Relaxed structures from a DFT study of Y on B's site in BN (F-43m)

They can include metastable forms and reference structures, such as a clean host or a free molecule. Learned potentials proposed many of the starting structures, and made any amorphous part.

A periodic cell (B63N64Y, charge +2), relaxed in DD-RSH-CAM:
128
Lattice="-7.2194 0 7.2194 0 7.2194 7.2194 -7.2194 7.2194 0" pbc="T T T"
Y -7.22 7.22 0.383
N -2.709 2.705 2.688
N -4.517 4.514 2.688
N -6.341 6.337 2.664
N -8.106 8.1 2.662
B -1.819 1.815 3.599
B -3.613 3.609 3.596
B -0.011 3.631 3.624
B -9.042 5.398 3.645
B -5.406 5.403 3.6
B -7.223 7.22 3.611
B -3.591 7.213 3.625
B -5.401 9.039 3.645
N -4.513 2.709 4.492
N -6.316 4.517 4.495
N -2.713 4.509 4.492
N -8.124 6.317 4.502
N -4.521 6.314 4.495
N -9.924 8.125 4.495
N -6.32 8.122 4.503
N -8.128 9.921 4.494
B -3.603 1.811 5.388
B -9.024 3.613 5.418
B -5.411 3.619 5.388
B -1.814 3.601 5.386
B -10.828 5.416 5.418
B -7.216 5.417 5.411
B -3.621 5.408 5.386
B -9.025 7.224 5.411
B -5.42 7.214 5.411
B -7.228 9.023 5.411
B -3.616 9.021 5.418
B -5.419 10.827 5.418
N -6.303 2.724 6.301
N -8.118 4.516 6.311
N -4.514 4.513 6.299
N -9.925 6.322 6.311
N -6.318 6.316 6.31
N -2.727 6.3 6.3
N -11.717 8.138 6.3
N -8.126 8.123 6.309
N -4.519 8.115 6.311
N -9.929 9.928 6.299
N -6.326 9.923 6.31
N -8.141 11.715 6.299
B -5.324 1.897 7.154
B -7.207 3.628 7.208
B -3.614 3.608 7.161
B -1.901 5.321 7.151
B -9.021 5.42 7.218
B -5.42 5.417 7.214
B -10.813 7.234 7.207
B -7.222 7.219 7.216
B -3.63 7.204 7.207
B -9.024 9.022 7.213
B -5.424 9.018 7.217
B -7.237 10.812 7.206
B -3.611 10.827 7.218
N -8.101 2.711 8.107
N -9.926 4.515 8.115
N -6.312 4.518 8.12
N -11.729 6.34 8.108
N -8.122 6.319 8.117
N -4.52 6.309 8.12
N -9.923 8.129 8.12
N -6.322 8.119 8.117
N -2.714 8.098 8.108
N -8.132 9.922 8.119
N -4.518 9.922 8.114
N -6.344 11.727 8.108
N -11.671 9.989 8.162
N -9.991 11.669 8.162
N -13.175 8.485 8.317
N -8.488 13.175 8.311
B -9.029 3.62 9.021
B -5.406 3.657 9.046
B -10.82 5.412 9.021
B -7.223 5.422 9.023
B -3.658 5.405 9.046
B -9.019 7.219 9.022
B -5.425 7.219 9.023
B -10.784 9.034 9.046
B -7.222 9.017 9.022
B -3.623 9.025 9.02
B -9.035 10.783 9.047
B -5.414 10.818 9.02
B -7.183 1.942 9.084
B -1.945 7.179 9.084
B -12.501 7.258 9.083
B -7.261 12.497 9.083
N -8.125 4.514 9.918
N -9.928 6.317 9.918
N -6.319 6.316 9.924
N -8.123 8.121 9.923
N -4.516 8.122 9.918
N -9.921 9.92 9.947
N -6.32 9.926 9.918
N -11.74 11.739 9.948
N -11.678 8.142 9.975
N -13.517 9.983 9.975
N -8.142 11.675 9.977
N -9.987 13.516 9.978
B -9.026 5.416 10.818
B -5.423 5.421 10.836
B -7.221 7.219 10.821
B -3.635 7.227 10.846
B -9.02 9.017 10.834
B -5.42 9.022 10.817
B -10.831 10.829 10.849
B -7.215 10.805 10.846
N -8.125 6.315 11.716
N -9.945 8.117 11.715
N -6.318 8.123 11.716
N -11.732 9.929 11.745
N -8.119 9.941 11.718
N -13.545 11.714 11.715
N -9.931 11.729 11.745
N -11.718 13.542 11.718
B -7.204 5.4 12.592
B -9.043 7.234 12.591
B -5.402 7.203 12.593
B -7.237 9.038 12.594
N -8.248 8.242 13.381
N -13.415 13.415 13.384
N -9.948 9.945 13.538
N -11.713 11.711 13.54
B -9.056 9.053 14.388
B -12.605 12.604 14.389

A periodic cell (B63N64Y, charge +1, net moment 1 μB), relaxed in DD-RSH-CAM:
128
Lattice="-7.2194 0 7.2194 0 7.2194 7.2194 -7.2194 7.2194 0" pbc="T T T"
Y -7.276 7.161 0.196
B -3.617 1.812 1.806
B -5.41 3.605 1.806
N -2.706 2.708 2.697
N -4.514 4.516 2.697
N -6.335 6.326 2.688
N -8.116 8.106 2.688
B -3.624 0.007 3.62
B -1.812 1.813 3.608
B -7.215 3.598 3.62
B -3.61 3.611 3.605
B -9.04 5.401 3.646
B -5.408 5.41 3.608
B -7.224 7.218 3.614
B -5.408 9.033 3.627
N -4.511 2.711 4.503
N -6.315 4.515 4.504
N -2.708 4.514 4.503
N -8.126 6.316 4.51
N -4.516 6.315 4.505
N -9.926 8.126 4.504
N -6.319 8.122 4.508
N -8.126 9.926 4.505
B -3.608 1.81 5.408
B -9.027 3.619 5.412
B -5.412 3.614 5.408
B -1.812 3.605 5.403
B -10.822 5.414 5.412
B -7.218 5.415 5.415
B -3.617 5.41 5.403
B -9.026 7.223 5.415
B -5.418 7.216 5.412
B -7.225 9.023 5.412
B -3.62 9.027 5.41
B -5.414 10.821 5.41
N -6.312 2.715 6.311
N -8.121 4.515 6.312
N -4.513 4.515 6.306
N -9.926 6.32 6.312
N -6.319 6.317 6.312
N -2.71 6.316 6.319
N -11.725 8.129 6.311
N -8.124 8.123 6.312
N -4.516 8.12 6.313
N -9.926 9.928 6.306
N -6.321 9.925 6.313
N -8.126 11.732 6.319
B -10.829 3.612 7.217
B -7.212 3.618 7.211
B -3.615 3.607 7.207
B -1.899 5.323 7.21
B -9.023 5.418 7.218
B -5.419 5.414 7.214
B -10.823 7.229 7.211
B -7.222 7.219 7.217
B -3.624 7.213 7.216
B -9.027 9.023 7.214
B -5.419 9.022 7.219
B -12.564 9.096 7.236
B -7.228 10.818 7.216
N -8.109 2.71 8.109
N -9.926 4.515 8.117
N -6.314 4.516 8.118
N -11.731 6.332 8.109
N -8.122 6.319 8.117
N -4.518 6.314 8.121
N -9.925 8.127 8.118
N -6.319 8.122 8.118
N -2.707 8.108 8.113
N -8.127 9.923 8.12
N -4.514 9.927 8.118
N -11.682 9.978 8.12
N -9.978 11.682 8.135
N -6.334 11.735 8.113
N -13.283 8.377 8.312
N -8.465 13.198 8.41
B -9.023 3.616 9.02
B -5.407 3.628 9.029
B -10.825 5.418 9.02
B -7.221 5.418 9.021
B -3.65 5.4 9.037
B -9.023 7.22 9.021
B -5.42 7.221 9.023
B -10.813 9.034 9.03
B -7.22 9.021 9.023
B -9.041 10.791 9.037
B -1.912 7.208 9.108
B -12.553 7.276 9.068
B -14.385 9.108 9.068
B -7.233 12.529 9.109
N -8.124 4.514 9.919
N -9.927 6.317 9.919
N -6.317 6.318 9.921
N -8.123 8.124 9.921
N -4.513 8.126 9.921
N -9.929 9.921 9.932
N -6.316 9.928 9.921
N -11.74 11.731 9.932
N -11.69 8.127 9.967
N -13.534 9.971 9.967
N -8.139 11.682 9.972
N -9.978 13.521 9.972
B -7.22 3.619 10.832
B -9.024 5.417 10.82
B -5.415 5.414 10.822
B -10.823 7.221 10.832
B -7.218 7.223 10.821
B -9.027 9.025 10.822
B -5.414 9.027 10.824
B -10.834 10.827 10.835
N -8.12 6.322 11.719
N -9.956 8.12 11.702
N -6.316 8.125 11.719
N -11.734 9.927 11.735
N -8.121 9.957 11.699
N -13.54 11.705 11.702
N -9.932 11.728 11.738
N -11.702 13.539 11.698
B -9.056 7.254 12.578
B -7.24 9.065 12.584
B -14.406 12.605 12.578
B -12.594 14.421 12.584
N -8.286 8.299 13.339
N -13.358 13.375 13.337
N -9.957 9.956 13.534
N -11.704 11.703 13.534
B -9.061 9.076 14.389
B -12.583 12.599 14.388

A periodic cell (B63N64Y), relaxed in DD-RSH-CAM:
128
Lattice="-7.2194 0 7.2194 0 7.2194 7.2194 -7.2194 7.2194 0" pbc="T T T"
Y -7.222 7.215 0.027
B -1.805 3.61 1.805
B -3.609 5.414 1.805
N -2.707 2.705 2.703
N -4.514 4.512 2.703
N -6.325 6.324 2.704
N -8.114 8.113 2.704
B -1.806 1.804 3.611
B -3.61 3.609 3.609
B -5.414 5.413 3.611
B -1.806 5.413 3.607
B -7.22 7.218 3.614
B -5.407 9.032 3.627
N -4.513 2.706 4.51
N -6.316 4.512 4.51
N -2.707 4.511 4.51
N -8.123 6.315 4.513
N -4.514 6.315 4.51
N -9.926 8.122 4.51
N -6.316 8.122 4.513
N -8.124 9.924 4.51
B -3.608 1.805 5.413
B -9.031 3.622 5.408
B -5.414 3.611 5.414
B -1.806 3.606 5.413
B -7.218 5.414 5.415
B -3.613 5.412 5.413
B -9.024 7.22 5.415
B -5.416 7.217 5.415
B -7.221 9.023 5.415
B -3.624 9.03 5.407
B -5.408 10.815 5.407
N -6.322 2.707 6.321
N -8.123 4.514 6.313
N -4.514 4.512 6.313
N -9.924 6.315 6.314
N -6.318 6.316 6.315
N -2.71 6.321 6.32
N -11.731 8.116 6.321
N -8.122 8.12 6.315
N -4.516 8.122 6.313
N -9.926 9.925 6.313
N -6.316 9.923 6.313
N -8.118 11.729 6.32
B -7.218 3.614 7.219
B -9.024 5.415 7.22
B -5.415 5.414 7.218
B -10.825 7.22 7.219
B -7.22 7.218 7.219
B -3.615 7.217 7.218
B -9.024 9.023 7.218
B -5.416 9.022 7.22
B -10.829 10.828 7.224
B -7.222 10.823 7.218
B -12.573 9.085 7.265
B -9.086 12.572 7.264
N -8.114 2.707 8.113
N -9.926 4.512 8.12
N -6.316 4.514 8.121
N -11.731 6.324 8.113
N -8.122 6.316 8.119
N -4.516 6.314 8.121
N -9.924 8.123 8.121
N -6.318 8.12 8.119
N -2.709 8.113 8.113
N -8.124 9.923 8.121
N -4.513 9.925 8.12
N -11.688 9.969 8.123
N -9.97 11.687 8.123
N -6.325 11.73 8.113
N -13.295 8.362 8.354
N -8.362 13.296 8.352
B -7.221 5.414 9.023
B -9.024 7.218 9.023
B -5.416 7.219 9.023
B -10.813 9.032 9.033
B -7.219 9.023 9.023
B -3.612 9.023 9.024
B -12.625 10.845 9.033
B -9.033 10.812 9.033
B -5.415 10.827 9.024
B -10.846 12.624 9.033
B -12.571 7.268 9.084
B -14.389 9.086 9.084
B -7.27 12.57 9.084
B -9.087 14.388 9.084
N -8.123 4.511 9.923
N -9.927 6.315 9.923
N -6.316 6.315 9.921
N -8.124 8.122 9.921
N -4.513 8.122 9.923
N -9.927 9.926 9.927
N -6.316 9.925 9.923
N -11.732 11.731 9.927
N -11.688 8.124 9.968
N -13.534 9.969 9.968
N -8.125 11.688 9.968
N -9.97 13.533 9.968
B -10.829 7.223 10.83
B -7.22 7.218 10.824
B -9.032 9.03 10.816
B -5.415 9.023 10.826
B -14.435 10.829 10.83
B -10.829 10.828 10.831
B -7.225 10.827 10.83
B -12.627 12.626 10.816
B -9.033 12.624 10.846
B -10.831 14.433 10.83
N -8.118 6.32 11.725
N -9.967 8.122 11.69
N -6.322 8.116 11.725
N -11.731 9.927 11.731
N -8.124 9.965 11.69
N -13.536 11.691 11.69
N -9.928 11.73 11.731
N -11.692 13.534 11.69
B -9.08 7.263 12.576
B -7.265 9.078 12.576
B -14.394 12.578 12.576
B -10.816 12.626 12.627
B -12.58 14.392 12.576
N -8.345 8.342 13.304
N -13.315 13.314 13.305
N -9.967 9.965 13.533
N -11.693 11.691 13.533
B -9.081 9.079 14.389
B -10.83 10.828 14.434
B -12.578 12.577 14.389

A periodic cell (B63N64Y, charge +1, net moment 1 μB), relaxed in DD-RSH-CAM:
128
Lattice="-7.2194 0 7.2194 0 7.2194 7.2194 -7.2194 7.2194 0" pbc="T T T"
B -3.601 3.6 0.011
B -3.615 1.81 1.81
B -5.413 3.608 1.815
B -1.81 3.614 1.809
B -3.608 5.413 1.814
N -2.712 2.712 2.709
N -4.518 4.518 2.707
N -6.331 6.328 2.707
N -8.126 8.122 2.712
B -3.607 0.01 3.606
B -5.413 1.816 3.605
B -1.811 1.81 3.614
B -7.225 3.61 3.617
B -3.614 3.613 3.612
B -0.011 3.603 3.603
B -9.033 5.411 3.628
B -5.418 5.418 3.617
B -1.815 5.413 3.605
B -7.227 7.225 3.619
B -3.613 7.224 3.615
B -5.413 9.03 3.626
N -4.516 2.712 4.513
N -6.319 4.516 4.513
N -2.711 4.517 4.513
N -8.127 6.319 4.515
N -4.517 6.319 4.513
N -9.931 8.128 4.515
N -6.321 8.125 4.515
N -8.128 9.93 4.515
B -5.331 0.007 5.325
B -3.607 1.816 5.412
B -9.028 3.621 5.414
B -5.418 3.618 5.417
B -1.816 3.608 5.412
B -10.796 5.405 5.404
B -7.221 5.418 5.419
B -3.619 5.417 5.417
B -9.023 7.224 5.416
B -5.42 7.22 5.419
B -7.225 9.022 5.417
B -3.622 9.027 5.415
B -5.406 10.795 5.404
N -6.324 2.714 6.322
N -8.125 4.516 6.317
N -4.517 4.516 6.316
N -9.925 6.317 6.314
N -6.321 6.32 6.318
N -2.713 6.325 6.325
N -11.736 8.116 6.32
N -8.125 8.124 6.317
N -4.517 8.124 6.318
N -9.929 9.93 6.316
N -6.318 9.925 6.315
N -8.113 11.74 6.323
B -7.223 3.618 7.223
B -3.617 3.612 7.224
B -12.542 5.328 7.218
B -9.022 5.417 7.223
B -5.419 5.418 7.22
B -10.82 7.223 7.217
B -7.221 7.221 7.221
B -3.62 7.223 7.225
B -9.025 9.025 7.219
B -5.417 9.022 7.224
B -7.222 10.821 7.218
Y -7.142 14.323 7.186
B -12.593 9.091 7.261
B -9.1 12.588 7.268
N -8.123 2.715 8.122
N -9.93 4.516 8.124
N -6.32 4.517 8.123
N -11.738 6.327 8.109
N -8.124 6.319 8.121
N -4.518 6.319 8.124
N -9.928 8.124 8.12
N -6.32 8.124 8.122
N -2.716 8.122 8.124
N -8.124 9.928 8.121
N -4.517 9.931 8.125
N -11.699 9.964 8.124
N -9.97 11.693 8.125
N -6.328 11.742 8.109
N -13.344 8.345 8.329
N -8.361 13.336 8.349
B -5.413 3.624 9.03
B -7.224 5.416 9.021
B -3.628 5.411 9.033
B -9.025 7.22 9.024
B -5.417 7.223 9.022
B -10.818 9.032 9.032
B -7.22 9.025 9.024
B -9.034 10.815 9.033
B -12.59 7.272 9.089
B -14.416 9.084 9.08
B -7.276 12.587 9.098
B -9.091 14.414 9.088
N -8.128 4.516 9.926
N -9.93 6.319 9.925
N -6.317 6.316 9.922
N -8.123 8.123 9.925
N -4.517 8.128 9.927
N -9.928 9.926 9.928
N -6.319 9.93 9.925
N -11.732 11.729 9.924
N -11.698 8.126 9.963
N -13.539 9.966 9.965
N -8.128 11.693 9.967
N -9.973 13.538 9.971
B -5.405 5.404 10.795
B -7.219 7.221 10.818
B -9.03 9.03 10.821
B -10.828 10.826 10.829
N -8.114 6.323 11.73
N -9.961 8.124 11.7
N -6.321 8.117 11.729
N -11.731 9.924 11.731
N -8.124 9.959 11.701
N -13.525 11.689 11.687
N -9.925 11.729 11.731
N -11.691 13.524 11.688
B -7.221 5.332 12.541
B -9.082 7.264 12.595
B -7.261 9.081 12.596
N -13.224 13.238 13.21
N -8.312 8.315 13.354
N -9.96 9.959 13.538
N -11.69 11.69 13.521
B -9.071 9.072 14.417

A periodic cell (B63N64Y, charge +2, net moment 2 μB), relaxed in DD-RSH-CAM:
128
Lattice="-7.2194 0 7.2194 0 7.2194 7.2194 -7.2194 7.2194 0" pbc="T T T"
B -3.625 3.619 0.009
Y -0.055 0.134 0.113
B -1.816 3.617 1.816
B -3.603 5.403 1.808
N -2.705 2.7 2.701
N -4.512 4.507 2.701
N -6.322 6.322 2.691
N -8.105 8.106 2.689
B -1.81 1.806 3.614
B -7.205 3.607 3.604
B -3.609 3.605 3.607
B -0.006 3.618 3.623
B -9.03 5.404 3.627
B -5.407 5.402 3.608
B -1.81 5.401 3.601
B -7.214 7.214 3.618
B -3.609 7.197 3.607
B -5.405 9.032 3.643
N -4.509 2.703 4.505
N -6.313 4.51 4.507
N -2.708 4.505 4.506
N -8.12 6.312 4.507
N -4.513 6.309 4.505
N -9.921 8.119 4.506
N -6.314 8.118 4.509
N -8.122 9.92 4.505
B -1.877 7.191 5.33
B -3.597 1.806 5.404
B -9.032 3.635 5.406
B -5.399 3.616 5.398
B -10.823 5.413 5.414
B -7.215 5.417 5.413
B -3.616 5.4 5.404
B -9.02 7.219 5.415
B -5.417 7.213 5.415
B -7.221 9.019 5.417
B -3.638 9.028 5.408
B -9.025 10.817 5.409
B -5.417 10.82 5.416
N -6.317 2.701 6.319
N -8.121 4.51 6.313
N -4.512 4.509 6.308
N -9.924 6.314 6.315
N -6.316 6.313 6.312
N -2.707 6.311 6.313
N -11.722 8.12 6.319
N -8.12 8.117 6.313
N -4.514 8.117 6.311
N -9.924 9.921 6.309
N -6.318 9.921 6.314
N -8.126 11.719 6.315
B -7.215 3.625 7.215
B -3.605 3.606 7.206
B -9.022 5.417 7.221
B -5.415 5.415 7.214
B -10.813 7.219 7.22
B -7.218 7.218 7.218
B -3.623 7.21 7.211
B -9.019 9.02 7.216
B -5.42 9.019 7.219
B -12.534 9.099 7.213
B -1.896 9.1 7.216
B -7.224 10.815 7.217
B -9.085 12.548 7.24
N -8.109 2.695 8.109
N -9.925 4.507 8.121
N -6.315 4.511 8.118
N -11.727 6.32 8.118
N -8.121 6.314 8.118
N -4.513 6.312 8.117
N -9.922 8.121 8.122
N -6.317 8.118 8.118
N -2.701 8.106 8.107
N -8.124 9.92 8.121
N -4.512 9.921 8.12
N -11.688 9.967 8.134
N -9.974 11.68 8.122
N -6.325 11.722 8.116
N -8.348 13.285 8.312
N -13.21 8.415 8.397
B -5.402 3.642 9.035
B -7.221 5.417 9.022
B -3.628 5.403 9.029
B -9.02 7.215 9.02
B -5.417 7.218 9.02
B -10.794 9.033 9.032
B -7.218 9.019 9.018
B -3.619 9.024 9.03
B -9.03 10.809 9.027
B -5.414 10.82 9.022
B -12.539 7.206 9.098
B -14.424 9.113 9.117
B -7.251 12.552 9.069
B -9.098 14.378 9.085
N -8.123 4.507 9.922
N -9.925 6.309 9.922
N -6.319 6.315 9.923
N -8.124 8.12 9.922
N -4.511 8.119 9.92
N -9.923 9.926 9.928
N -6.314 9.921 9.921
N -11.733 11.736 9.931
N -11.689 8.134 9.964
N -13.521 9.968 9.967
N -8.125 11.686 9.966
N -9.97 13.527 9.967
B -5.415 5.413 10.825
B -7.223 7.215 10.815
B -9.029 9.027 10.802
B -5.406 9.025 10.816
B -10.83 10.832 10.832
B -10.838 14.436 10.838
N -8.125 6.314 11.723
N -9.964 8.128 11.691
N -6.321 8.118 11.722
N -11.732 9.929 11.736
N -8.131 9.956 11.697
N -13.539 11.705 11.706
N -9.929 11.732 11.734
N -11.711 13.536 11.71
B -7.203 9.086 12.547
B -14.416 12.586 12.599
B -12.596 14.405 12.594
N -8.389 8.373 13.241
N -13.392 13.38 13.376
N -9.964 9.961 13.524
N -11.71 11.707 13.537
B -12.604 12.588 14.41
